Relaxed structures: V2NiCu

Films of V2NiCu with (110) faces were cut to different thicknesses. Each has the bulk's composition, and bare surfaces. The in-plane lattice was held at the bulk's, and all atoms relaxed.

V2NiCu (P4/mmm), relaxed in r2SCAN+rVV10:
{"group": "P4/mmm", "cell": {"a": 2.496, "c": 7.593}, "sites": [["Cu", "1d", 0.5, 0.5, 0.5], ["Ni", "1c", 0.5, 0.5, 0], ["V", "2g", 0, 0, 0.2415]]}

The (110) surface of V2NiCu (P4/mmm), 3.5 Å film, relaxed in r2SCAN:
8
Lattice="7.6153 0 0 0 3.54 0 0 0 14.7589" pbc="T T F"
Ni 0 0 6.616
Cu 3.808 0 6.575
V 1.795 1.77 6.57
V 5.821 1.77 6.57
Ni 0 1.77 8.143
V 1.795 0 8.188
V 5.821 0 8.188
Cu 3.808 1.77 8.183

The (110) surface of V2NiCu (P4/mmm), 3.5 Å film, relaxed in PBEsol:
8
Lattice="7.6001 0 0 0 3.5174 0 0 0 14.7589" pbc="T T F"
Ni 0 0 6.621
Cu 3.8 0 6.573
V 1.806 1.759 6.58
V 5.794 1.759 6.58
Ni 0 1.759 8.138
V 1.806 0 8.179
V 5.794 0 8.179
Cu 3.8 1.759 8.186

The (110) surface of V2NiCu (P4/mmm), 3.5 Å film, relaxed in r2SCAN+rVV10:
8
Lattice="7.5953 0 0 0 3.5289 0 0 0 14.7589" pbc="T T F"
Ni 0 0 6.614
Cu 3.798 0 6.573
V 1.792 1.764 6.567
V 5.803 1.764 6.567
Ni 0 1.764 8.145
V 1.792 0 8.192
V 5.803 0 8.192
Cu 3.798 1.764 8.186

The (110) surface of V2NiCu (P4/mmm), 5.3 Å film, relaxed in r2SCAN:
12
Lattice="7.6153 0 0 0 3.54 0 0 0 16.5177" pbc="T T F"
Cu 3.808 0 6.538
Ni 0 0 6.597
V 1.754 1.77 6.567
V 5.861 1.77 6.567
V 1.866 0 8.259
V 5.749 0 8.259
Ni 0 1.77 8.259
Cu 3.808 1.77 8.259
Ni 0 0 9.921
Cu 3.808 0 9.98
V 1.754 1.77 9.951
V 5.861 1.77 9.951

The (110) surface of V2NiCu (P4/mmm), 5.3 Å film, relaxed in PBEsol:
12
Lattice="7.6001 0 0 0 3.5174 0 0 0 16.5177" pbc="T T F"
Cu 3.8 0 6.543
Ni 0 0 6.599
V 1.768 1.759 6.589
V 5.832 1.759 6.589
V 1.862 0 8.259
V 5.738 0 8.259
Ni 0 1.759 8.259
Cu 3.8 1.759 8.259
Ni 0 0 9.918
V 1.768 1.759 9.928
V 5.832 1.759 9.928
Cu 3.8 0 9.974

The (110) surface of V2NiCu (P4/mmm), 5.3 Å film, relaxed in r2SCAN+rVV10:
12
Lattice="7.5953 0 0 0 3.5289 0 0 0 16.5177" pbc="T T F"
Cu 3.798 0 6.539
Ni 0 0 6.6
V 1.751 1.764 6.561
V 5.844 1.764 6.561
V 1.863 0 8.259
V 5.732 0 8.259
Ni 0 1.764 8.259
Cu 3.798 1.764 8.259
Ni 0 0 9.918
Cu 3.798 0 9.979
V 1.751 1.764 9.957
V 5.844 1.764 9.957

The (110) surface of V2NiCu (P4/mmm), 7.0 Å film, relaxed in r2SCAN:
16
Lattice="7.6153 0 0 0 3.54 0 0 0 18.2766" pbc="T T F"
Cu 3.808 0 6.512
V 1.72 1.77 6.53
V 5.895 1.77 6.53
Ni 0 0 6.629
V 1.871 0 8.231
V 5.744 0 8.231
Cu 3.808 1.77 8.222
Ni 0 1.77 8.271
Ni 0 0 10.006
V 1.871 1.77 10.046
V 5.744 1.77 10.046
Cu 3.808 0 10.054
Ni 0 1.77 11.648
V 1.72 0 11.747
V 5.895 0 11.747
Cu 3.808 1.77 11.764

The (110) surface of V2NiCu (P4/mmm), 7.0 Å film, relaxed in PBEsol:
16
Lattice="7.6001 0 0 0 3.5174 0 0 0 18.2766" pbc="T T F"
Cu 3.8 0 6.529
Ni 0 0 6.631
V 1.74 1.759 6.555
V 5.861 1.759 6.555
V 1.864 0 8.239
V 5.736 0 8.239
Cu 3.8 1.759 8.23
Ni 0 1.759 8.269
Ni 0 0 10.008
Cu 3.8 0 10.047
V 1.864 1.759 10.038
V 5.736 1.759 10.038
Ni 0 1.759 11.645
V 1.74 0 11.721
V 5.861 0 11.721
Cu 3.8 1.759 11.748

The (110) surface of V2NiCu (P4/mmm), 7.0 Å film, relaxed in r2SCAN+rVV10:
16
Lattice="7.5953 0 0 0 3.5289 0 0 0 18.2766" pbc="T T F"
Cu 3.798 0 6.516
V 1.717 1.764 6.525
V 5.878 1.764 6.525
Ni 0 0 6.631
V 1.867 0 8.231
V 5.728 0 8.231
Cu 3.798 1.764 8.227
Ni 0 1.764 8.274
Ni 0 0 10.003
Cu 3.798 0 10.049
V 1.867 1.764 10.045
V 5.728 1.764 10.045
Ni 0 1.764 11.646
V 1.717 0 11.751
V 5.878 0 11.751
Cu 3.798 1.764 11.76

The (110) surface of V2NiCu (P4/mmm), 8.8 Å film, relaxed in r2SCAN:
20
Lattice="7.6153 0 0 0 3.54 0 0 0 20.0354" pbc="T T F"
Cu 3.808 0 6.511
V 1.731 1.77 6.54
V 5.884 1.77 6.54
Ni 0 0 6.628
V 1.878 0 8.214
V 5.737 0 8.214
Cu 3.808 1.77 8.246
Ni 0 1.77 8.281
Ni 0 0 10.018
Cu 3.808 0 10.018
V 1.839 1.77 10.018
V 5.776 1.77 10.018
V 1.878 0 11.821
V 5.737 0 11.821
Ni 0 1.77 11.755
Cu 3.808 1.77 11.79
Ni 0 0 13.407
Cu 3.808 0 13.524
V 1.731 1.77 13.496
V 5.884 1.77 13.496

The (110) surface of V2NiCu (P4/mmm), 8.8 Å film, relaxed in PBEsol:
20
Lattice="7.6001 0 0 0 3.5174 0 0 0 20.0354" pbc="T T F"
Cu 3.8 0 6.532
Ni 0 0 6.636
V 1.751 1.759 6.572
V 5.849 1.759 6.572
V 1.872 0 8.223
V 5.728 0 8.223
Ni 0 1.759 8.286
Cu 3.8 1.759 8.262
Ni 0 0 10.018
Cu 3.8 0 10.018
V 1.827 1.759 10.018
V 5.773 1.759 10.018
Ni 0 1.759 11.749
V 1.872 0 11.812
V 5.728 0 11.812
Cu 3.8 1.759 11.774
Ni 0 0 13.4
Cu 3.8 0 13.504
V 1.751 1.759 13.463
V 5.849 1.759 13.463

The (110) surface of V2NiCu (P4/mmm), 8.8 Å film, relaxed in r2SCAN+rVV10:
20
Lattice="7.5953 0 0 0 3.5289 0 0 0 20.0354" pbc="T T F"
Cu 3.798 0 6.517
V 1.727 1.764 6.536
V 5.868 1.764 6.536
Ni 0 0 6.632
V 1.874 0 8.218
V 5.722 0 8.218
Cu 3.798 1.764 8.25
Ni 0 1.764 8.286
Ni 0 0 10.018
Cu 3.798 0 10.018
V 1.836 1.764 10.018
V 5.759 1.764 10.018
Ni 0 1.764 11.75
V 1.874 0 11.817
V 5.722 0 11.817
Cu 3.798 1.764 11.786
Ni 0 0 13.403
Cu 3.798 0 13.519
V 1.727 1.764 13.499
V 5.868 1.764 13.499
